Relaxed structures: MnSnSb2O8

One point defect at a time was put into MnSnSb2O8: O vacancy (next to 1 Mn, 1 Sb and 1 Sn); Sb vacancy. The perfect cell has 24 atoms. Its lattice was held, and the atoms relaxed.

A neutral O vacancy (next to 1 Mn, 1 Sb and 1 Sn) in MnSnSb2O8 (Cmmm), 24-atom cell, spin-polarized, not the ground state, relaxed in r2SCAN:
23
Lattice="6.58 0 0 0 -6.8545 0 -3.29 3.4272 -6.3193" pbc="T T T"
O -3.271 -1.283 -6.296
O -3.271 1.283 -6.296
Sb -0.169 -3.427 -4.771
Sb 3.311 0 -4.763
O 1.888 -3.427 -4.702
O -1.305 0 -4.695
O 1.352 0 -4.695
Sn 3.223 -3.427 -3.168
O 3.303 -1.3 -3.187
O 3.303 1.3 -3.187
O 0.053 -4.763 -3.06
O 0.053 -2.092 -3.06
Sn 0.035 0 -3.138
O 4.634 -3.427 -1.67
Sb 0.021 -3.427 -1.556
O 1.979 -3.427 -1.591
O 1.334 0 -1.558
Sb 3.29 0 -1.56
O 5.241 0 -1.644
O 3.336 -5.539 -0.075
O 3.336 -1.316 -0.075
Mn 3.345 -3.427 -0.014
Mn 6.447 0 -0.013

A neutral O vacancy (next to 1 Mn, 1 Sb and 1 Sn) in MnSnSb2O8 (Cmmm), 24-atom cell, spin-polarized, not the ground state, relaxed in PBEsol:
23
Lattice="6.5945 0 0 0 -6.8229 0 -3.2973 3.4115 -6.3553" pbc="T T T"
O -3.245 -1.32 -6.31
O -3.245 1.32 -6.31
Sb -0.129 -3.411 -4.792
O 1.903 -3.411 -4.8
O -1.281 0 -4.78
O 1.284 0 -4.809
Sb 3.3 0 -4.786
Sn 3.366 -3.411 -3.262
O 3.261 -1.268 -3.198
Sn 0.01 0 -3.16
O 3.261 1.268 -3.198
O 0.058 -4.737 -3.053
O 0.058 -2.086 -3.053
O 2.074 -3.411 -1.591
Sb 3.255 0 -1.56
O 5.239 0 -1.624
Sb 0.071 -3.411 -1.534
O 4.664 -3.411 -1.531
O 1.257 0 -1.513
O 3.303 -5.442 -0.103
Mn 3.349 -3.411 -0.063
O 3.303 -1.381 -0.103
Mn 6.44 0 -0.013

A neutral Sb vacancy in MnSnSb2O8 (Cmmm), 24-atom cell, spin-polarized, not the ground state, relaxed in r2SCAN:
23
Lattice="6.58 0 0 0 -6.8545 0 -3.29 3.4272 -6.3193" pbc="T T T"
O 3.29 -1.311 -6.296
O 3.29 1.311 -6.296
Mn 3.29 -3.427 -6.196
O -2.073 -3.427 -4.929
O 2.073 -3.427 -4.929
O -1.268 0 -4.818
O 1.268 0 -4.818
Sb 3.29 0 -4.758
Sn 3.29 -3.427 -3.258
O 3.29 -1.26 -3.16
O 3.29 1.26 -3.16
Sn 0 0 -3.116
O 0 -4.834 -2.944
O 0 -2.021 -2.944
Sb 0 -3.427 -1.645
O 2.041 -3.427 -1.571
O 4.539 -3.427 -1.571
O 1.311 0 -1.426
Sb 3.29 0 -1.379
O 5.269 0 -1.426
O 3.29 -5.293 -0.159
O 3.29 -1.562 -0.159
Mn 3.29 -3.427 -0.103

A neutral Sb vacancy in MnSnSb2O8 (Cmmm), 24-atom cell, spin-polarized, not the ground state, relaxed in PBEsol:
23
Lattice="6.5945 0 0 0 -6.8229 0 -3.2973 3.4115 -6.3553" pbc="T T T"
O 3.297 -1.321 -6.333
O 3.297 1.321 -6.333
Mn 3.297 -3.411 -6.231
O -2.086 -3.411 -4.991
O 2.086 -3.411 -4.991
O -1.264 0 -4.853
O 1.264 0 -4.853
Sb 3.297 0 -4.785
Sn 3.297 -3.411 -3.275
O 3.297 -1.259 -3.175
O 3.297 1.259 -3.175
Sn 0 0 -3.131
O 0 -4.798 -2.989
O 0 -2.025 -2.989
Sb 0 -3.411 -1.652
O 2.051 -3.411 -1.574
O 4.543 -3.411 -1.574
O 1.296 0 -1.411
Sb 3.297 0 -1.356
O 5.299 0 -1.411
O 3.297 -5.251 -0.14
Mn 3.297 -3.411 -0.107
O 3.297 -1.572 -0.14
